Computed properties of BaCaZrNbO6 (Cm)

BaCaZrNbO6 was derived from BaCaTi2O6 (Cm; itself made from BaTiO3 by substitution) by replacing Ti by Nb, then making a 1 + 1 superlattice of Nb and Zr (100) planes (on the ordered crystal's own axes).

Method
The geometry is from r2SCAN (VASP, 520 eV cutoff) under symmetry constraints. Values from the machine-learned potential MACE-MPA-0 follow a separate relaxation.

Computing times, on virtual CPUs of a shared server
Method | k-points | One run
r2SCAN (VASP) | 8×8×4 | not given
r2SCAN (GPAW) | 8×8×4 | 6.8 min on 8 CPUs
LAK (VASP) | 8×8×4 | not given
MACE-MPA-0 | n/a | under 1 s on 1 CPU
One run is the wall time to compute the 10-atom cell from scratch, at fixed geometry with those k-points, plus any analysis of its bands, orbitals and charges, which differs between methods.

A machine-learned potential finds that this structure, once disturbed, distorts and gains at least 25 meV per atom. The density of states is a broadened average over interpolated bands, and can be 20% or more from the value at the Fermi level itself. The orbitals' densities at the program's own Fermi level add up to more than the r2SCAN density of states. Two such values in three are over 10% too low, and some by half.

Structure
The crystal is monoclinic (Cm). Its primitive cell in POSCAR format:
BaCaZrNbO6
1.0
4.1116 -0.0007 0.0065
-0.0438 4.1114 -0.0065
0.0128 -0.0127 8.2262
O Ca Zr Nb Ba
6 1 1 1 1
Direct
0.9892 0.5353 0.7406
0.4647 0.0108 0.7406
0.4758 0.5242 0.4976
0.9903 0.5152 0.2601
0.4848 0.0097 0.2601
0.4941 0.5059 0.0076
0.0597 0.9403 0.5068
0.496 0.504 0.7489
0.4932 0.5068 0.2579
0.9943 0.0057 0.0086

Stability
At 0 K, MACE-MPA-0 finds it unstable, with imaginary vibration at the zone centre (down to 95i cm⁻¹).

Properties
Method | Formation energy (eV/atom) | Volume per atom (Å³) | Density of states within 0.4 eV of E_F (states/eV per atom)
r2SCAN | −3.311 | 13.91 | 0.21
MACE-MPA-0 | −3.077 | 14.43 | n/a

It has no band gap in r2SCAN, and the states at the Fermi level are mainly Nb d.